YNiInSi2 (I-4m2)

YNiInSi2 was modelled from YNiZnSi2 (I-4m2) by replacing Zn by In.

How was it computed?
We optimised the atoms and lattice with plane-wave r2SCAN in our DFT code, keeping the symmetry. For comparison we relaxed it with the hybrid HSE06 (our DFT code), PBEsol (our DFT code) and the machine-learned potential MACE-MPA-0.

Computing times, on virtual CPUs of a shared AMD EPYC server
Method | k-points | One run
r2SCAN (our DFT code) | 9×9×9 | 47 s on 1 CPU
r2SCAN (VASP) | 9×9×9 | not given
PBEsol (our DFT code) | 9×9×9 | 28 s on 1 CPU
LAK (VASP) | 9×9×9 | not given
mBEEF (VASP) | 9×9×9 | not given
HSE06 (our DFT code) | 7×7×7 | 65 s on 2 CPUs
MACE-MPA-0 | n/a | under 1 s on 1 CPU
One run is the wall time to compute the 5-atom cell from scratch, at fixed geometry with those k-points, plus any analysis of its bands, orbitals and charges, which differs between methods.

The properties listed below are for a state with no moment on Ni. HSE06 tends to make a metal's bands too wide and its moments too large, so a GGA is often nearer to measurement. The density of states is a broadened average over interpolated bands, and can be 20% or more from the value at the Fermi level itself.

Where are the atoms?
data_YNiInSi2
_symmetry_space_group_name_H-M 'I-4m2'
_symmetry_Int_Tables_number 119
_cell_length_a 4.005
_cell_length_b 4.005
_cell_length_c 10.944
_cell_angle_alpha 90
_cell_angle_beta 90
_cell_angle_gamma 90
loop_
_atom_site_label
_atom_site_fract_x
_atom_site_fract_y
_atom_site_fract_z
Si1 0 0 0.3945
Ni1 0 0.5 0.25
In1 0.5 0 0.25
Y1 0 0 0

What does the calculation predict?
Property | r2SCAN | HSE06 | PBEsol | MACE-MPA-0
Formation energy (eV/atom) | −0.395 | −0.415 | −0.433 | −0.383
Volume per atom (Å³) | 17.55 | 17.51 | 17.17 | 17.75
Bulk modulus (GPa) | n/a | 107 | 110 | 101
Density of states at E_F (states/eV per atom) | 0.39 | 0.32 | 0.40 | n/a
Shear modulus (GPa) | n/a | n/a | 28 | 30
Debye temperature from elasticity (K) | n/a | n/a | 277 | 287
Highest phonon at Γ (cm⁻¹) | 459 | 470 | 467 | 441

It has no band gap in r2SCAN. It has none in HSE06 either.

What is known of its stability?
At 0 K, r2SCAN finds no imaginary vibration at the zone centre.